Relaxed structures: TiVSn2Se8

In TiVSn2Se8, one Se atom in 16 (site 6 of 8) was replaced by As or I. All runs used one cell of 24 atoms, in which the atoms and the lattice relaxed.

TiVSn2Se8 (P1), spin-polarized, relaxed in rVV10:
24
Lattice="0.0005 7.4112 0.0001 1.6603 3.7056 -6.566 -12.2222 -1.8536 0.305" pbc="T T T"
Se -2.888 5.558 -6.361
Se -2.888 9.264 -6.361
Se -6.014 3.705 -6.045
Se -6.014 7.411 -6.045
Se -9.37 3.705 -4.925
Se -0.377 3.706 -4.922
Se -9.37 7.411 -4.925
Se -0.377 7.412 -4.922
V -4.696 5.557 -4.743
V -4.696 9.263 -4.742
Se -3.653 3.705 -3.363
Se -3.653 7.411 -3.363
Se -6.856 1.853 -3.252
Se -6.856 5.558 -3.252
Sn -11.374 -0.001 -2.97
Sn -11.373 3.705 -2.97
Sn -5.843 0 -1.521
Sn -5.843 3.705 -1.521
Se -1.258 1.853 -1.398
Se -1.258 5.559 -1.398
Se -10.174 1.852 -1.312
Se -10.174 5.558 -1.312
Ti -0.037 3.705 -0.036
Ti -0.036 7.411 -0.036

As substituting for Se (site 6 of 8) in TiVSn2Se8 (P1), 1 in 16, spin-polarized, relaxed in rVV10:
24
Lattice="0.0605 7.7286 0.0276 1.835 3.8531 -6.4631 -12.2583 -2.0256 0.5462" pbc="T T T"
Se -2.76 5.846 -6.017
Ti -10.307 2.111 -5.864
Se -5.905 7.59 -5.947
Se -2.811 9.654 -5.857
Se -5.776 3.821 -5.497
Se -0.175 3.754 -5.039
Se -0.234 7.68 -4.894
Se -9.281 7.558 -4.826
Se -9.214 3.829 -4.562
V -4.889 9.161 -4.612
V -4.788 5.948 -4.401
Sn 0.82 5.683 -3.287
As -3.061 4.296 -3.221
Se -3.65 7.77 -3.07
Se -6.65 2.005 -2.93
Se -6.715 5.76 -2.798
Sn -11.163 7.559 -2.794
Se -1.477 5.45 -1.598
Se -1.16 1.822 -1.46
Sn -5.112 3.914 -1.449
Sn -5.833 0.042 -1.131
Se -10.223 1.774 -1.131
Se -10.219 5.589 -1.099
Ti -0.098 3.76 -0.113

As substituting for Se (site 6 of 8) in TiVSn2Se8 (P1), 1 in 16, spin-polarized, relaxed in r2SCAN+D3(BJ) (doubtful):
24
Lattice="0.0026 7.5472 0.028 1.8009 3.7481 -6.2839 -12.3255 -1.8854 0.4979" pbc="T T T"
Se -2.841 5.788 -5.941
Se -6.023 7.433 -5.789
Se -2.898 9.443 -5.812
Ti -10.424 2.1 -5.714
Se -5.794 3.763 -5.425
Se -0.217 3.653 -4.866
Se -9.454 7.455 -4.656
Se -0.287 7.464 -4.733
V -5.032 9.044 -4.54
Se -9.364 3.802 -4.426
V -4.796 5.868 -4.255
Sn 0.728 5.527 -3.196
As -3.151 4.185 -3.128
Se -3.745 7.702 -2.964
Se -6.699 1.998 -2.775
Se -6.78 5.695 -2.679
Sn -11.357 7.453 -2.745
Se -1.509 5.302 -1.585
Sn -5.202 3.893 -1.464
Se -1.148 1.756 -1.433
Se -10.359 1.822 -1.173
Sn -5.787 0.083 -1.117
Se -10.399 5.52 -1.141
Ti -0.124 3.666 -0.105

I substituting for Se (site 6 of 8) in TiVSn2Se8 (P1), 1 in 16, spin-polarized, relaxed in rVV10:
24
Lattice="0.0053 7.5267 -0.001 1.6921 3.7654 -6.5744 -12.4171 -1.8904 0.3119" pbc="T T T"
Se -3.008 5.697 -6.41
Se -3.005 9.353 -6.408
Se -6.245 7.522 -6.153
Se -6.117 3.762 -5.923
Se -0.275 3.751 -4.966
Se -9.47 3.747 -4.917
Se -9.486 7.493 -4.907
Se -0.32 7.495 -4.938
V -4.911 5.904 -4.804
V -4.919 9.149 -4.812
I -3.539 3.764 -3.371
Se -3.774 7.527 -3.346
Sn 0.855 9.374 -3.298
Se -6.931 1.847 -3.212
Se -6.93 5.677 -3.215
Sn -11.509 3.724 -2.984
Sn -5.97 3.762 -1.489
Sn -6.029 -0.005 -1.377
Se -10.347 1.83 -1.352
Se -1.192 1.858 -1.369
Se -10.324 5.633 -1.358
Se -1.17 5.644 -1.38
Ti -12.354 -1.789 0.284
Ti -12.391 1.977 0.279

I substituting for Se (site 6 of 8) in TiVSn2Se8 (P1), 1 in 16, spin-polarized, relaxed in r2SCAN+D3(BJ) (doubtful):
24
Lattice="0 7.3809 -0.001 1.6901 3.6913 -6.3715 -12.7274 -1.8448 0.2235" pbc="T T T"
Ti -10.932 1.933 -6.135
Se -6.386 7.375 -6.063
Se -6.296 3.687 -5.765
Se -9.78 3.695 -4.791
Se -0.278 3.681 -4.765
Se -9.832 7.367 -4.782
V -5.051 5.777 -4.689
Se -0.305 7.353 -4.746
V -5.055 8.981 -4.693
I -3.701 3.689 -3.286
Se -3.906 7.379 -3.288
Sn 0.808 9.203 -3.173
Se -7.093 1.782 -3.096
Se -7.092 5.589 -3.098
Sn -11.825 3.664 -2.982
Sn -6.16 3.685 -1.502
Se -10.673 1.812 -1.432
Se -10.657 5.535 -1.44
Se -1.138 5.546 -1.369
Sn -6.231 -0.006 -1.317
Se -1.174 1.822 -1.325
Se -4.864 1.888 -0.01
Se -4.862 5.481 -0.01
Ti -12.694 1.966 0.194
